Magnetic moments of Lu3Fe6Ni2Tl (P63/mmc)

The starting structure is that of Pr3Ni8Al (P63/mmc), with the Ni on one of its sites replaced by Fe, Al replaced by Tl, and Pr replaced by Lu.

Method
VASP relaxed the atoms and the lattice in PBE, with PBE PAW potentials (Fe_pv, Ni_pv, Lu_3, Tl_d), a 520 eV cutoff, Gaussian smearing of 0.1 eV and 6×6×2 k-points along the computed cell's own vectors. The spins are collinear and spin–orbit coupling is left out, so no moment has an orbital part. An atom's moment is the part within a sphere round it, so the atoms' moments needn't add up to the cell's. In a test, such moments on V to Ni lay typically 0.2 to 0.4 μB from measured ordered moments.

Computing times, on virtual CPUs of a shared Intel Xeon server
Method | k-points | Work | Runs | Total CPU time
PBE (VASP) | 6×6×2 | 1 cell of 24 atoms, relaxed | 2 | 4.3 h
A total includes any relaxation, mostly from another method's geometry, and further runs for band edges, spin states, other properties or references, whose cells and meshes can differ.

The PBE formation energy is against the pure elements, each relaxed by the same method, and has no fitted corrections. In a test on known compounds, such values lay typically 0.05 eV per atom from measured enthalpies, and over 0.18 in one case of ten. It doesn't show whether the crystal is stable against other compounds.

Results
Net spin moment of the 24-atom cell: PBE gives 25.45 μB
Formation energy: PBE gives −0.072 eV/atom
Volume: PBE gives 15.72 Å³ per atom

In PBE the state given has antiparallel spins that don't cancel, and no gap or one of under 0.1 eV. Its spins started with sizes of 3 μB on Fe and 1.5 μB on Ni. The crystal was relaxed from a start with parallel spins. No other order was tried, so the true one is left open. The relaxation kept the symmetry of the atoms and their starting spins. Any distortions of under 0.02 Å were then averaged out.

Structure
The crystal is hexagonal (P63/mmc). Its 24-atom cell in POSCAR format:
Lu3Fe6Ni2Tl
1.0
5.0147 0 0
-2.5074 4.3429 0
0 0 17.3285
Fe Ni Lu Tl
12 4 6 2
Direct
0.1718 0.8282 0.3666
0.1718 0.3435 0.3666
0.6565 0.8282 0.3666
0.8282 0.1718 0.6334
0.8282 0.6565 0.6334
0.3435 0.1718 0.6334
0.8282 0.1718 0.8666
0.8282 0.6565 0.8666
0.3435 0.1718 0.8666
0.1718 0.8282 0.1334
0.1718 0.3435 0.1334
0.6565 0.8282 0.1334
0.3333 0.6667 0.25
0.6667 0.3333 0.75
0 0 0.25
0 0 0.75
0.3333 0.6667 0.9492
0.6667 0.3333 0.0508
0.6667 0.3333 0.4492
0.3333 0.6667 0.5508
0.3333 0.6667 0.75
0.6667 0.3333 0.25
0 0 0.5
0 0 0

Spin moments in μB, in the same order of atoms:
PBE: 2.20 2.20 2.20 2.20 2.20 2.20 2.20 2.20 2.20 2.20 2.20 2.20 0.43 0.43 0.53 0.53 −0.38 −0.38 −0.38 −0.38 −0.27 −0.27 −0.07 −0.07